Computed properties of Zr6ScGa2C3 (C2/m)

Zr6ScGa2C3 was modelled from Zr2GaN (R-3m) by replacing 33.3% of the Ga by Al in an ordered pattern, then replacing Al by Sc, then replacing N by C.

The DFT code relaxed the cell in r2SCAN, with the DFT code's soft PAW datasets, plane waves to 500 eV, Gaussian smearing of 0.1 eV. A copy was also relaxed with the hybrid HISS and PBEsol.

Computing times, on virtual CPUs of a shared AMD EPYC server
Method | k-points | One run
r2SCAN | 6×6×4 | 87 s on 1 CPU
PBEsol | 6×6×4 | 50 s on 1 CPU
r2SCAN+D3(BJ)-ATM | 6×6×4 | 55 s on 1 CPU
HISS | 6×6×4 | 59 s on 6 CPUs
One run is the wall time to compute the 12-atom cell from scratch, at fixed geometry with those k-points, plus any analysis of its bands, orbitals and charges, which differs between methods.

The formation energy's elemental references include diamond-cubic C. HISS tends to make a metal's bands too wide and its moments too large, so a GGA is often nearer to measurement. HISS is a doubly range-separated hybrid on PBE, with exact exchange only at middle range. The density of states is a broadened average over interpolated bands, and can be 20% or more from the value at the Fermi level itself.

data_Zr6ScGa2C3
_symmetry_space_group_name_H-M 'C2/m'
_symmetry_Int_Tables_number 12
_cell_length_a 5.752
_cell_length_b 9.909
_cell_length_c 7.566
_cell_angle_alpha 90
_cell_angle_beta 104.1
_cell_angle_gamma 90
loop_
_atom_site_label
_atom_site_fract_x
_atom_site_fract_y
_atom_site_fract_z
C1 0 0.5 0.5
C2 0 0.1661 0.5
Sc1 0 0 0
Ga1 0 0.3381 0
Zr1 0.2825 0.1723 0.3253
Zr2 0.2326 0 0.6724

At 0 K, r2SCAN finds it unstable, with imaginary vibration at the zone centre (down to 96i cm⁻¹).

Formation energy (eV/atom): r2SCAN gives −0.695, PBEsol gives −0.644
Volume per atom (Å³): r2SCAN gives 17.43, HISS gives 17.35, PBEsol gives 16.94
Bulk modulus (GPa): PBEsol gives 114
Density of states within 0.4 eV of E_F (states/eV per atom): r2SCAN gives 0.74, HISS gives 0.49, PBEsol gives 0.79
Shear modulus (GPa): PBEsol gives 41

It has no band gap in r2SCAN, and the states at the Fermi level are mainly Zr d and Sc d. It has none in HISS either. The machine-learned potential MACE-MPA-0 disagrees on the bulk modulus, giving 80 GPa.